Crystal record: NiAuIn (P63/mmc)

NiAuIn was derived from NiCuIn (P63/mmc; itself made from Ni2In by substitution) by replacing Cu by Co, then replacing Co by Au.

The geometry is from PBE (GPAW, 650 eV cutoff) under symmetry constraints. Values from the machine-learned potential PET-OMat-S and PBEsol (VASP) follow a separate relaxation.

Computing times, on virtual CPUs of a shared server
Method | k-points | One run
PBE (GPAW) | 10×10×8 | 2.1 min on 4 CPUs
PBEsol (VASP) | 10×10×8 | not given
r2SCAN (VASP) | 10×10×8 | not given
PET-OMat-S | n/a | under 1 s on 1 CPU
One run is the wall time to compute the 6-atom cell from scratch, at fixed geometry with those k-points, plus any analysis of its bands, orbitals and charges, which differs between methods.

A machine-learned potential finds that this structure, once disturbed, distorts and gains at least 131 meV per atom. The density of states is a broadened average over interpolated bands, and can be 20% or more from the value at the Fermi level itself. The properties listed below are for a state with no moment on Ni.

The crystal is hexagonal (P63/mmc). Its primitive cell in extended XYZ format, in Å:
6
Lattice="4.6015 0 0 -2.3008 3.985 0 0 0 5.6312" pbc="T T T"
Ni 0 0 2.816
Ni 0 0 0
Au 2.301 1.328 4.223
Au 0 2.657 1.408
In 2.301 1.328 1.408
In 0 2.657 4.223

At 0 K, PET-OMat-S finds it unstable, with imaginary vibration at the zone centre (down to 40i cm⁻¹).

Property | Method and value
Formation energy (eV/atom) | PBE gives 0.018, PET-OMat-S gives 0.016
Volume per atom (Å³) | PBE gives 17.21, PET-OMat-S gives 17.15, PBEsol gives 16.36
Density of states at E_F (states/eV per atom) | PBE gives 0.56, PBEsol gives 0.53

It has no band gap in PBE, and the states at the Fermi level are mainly Ni d.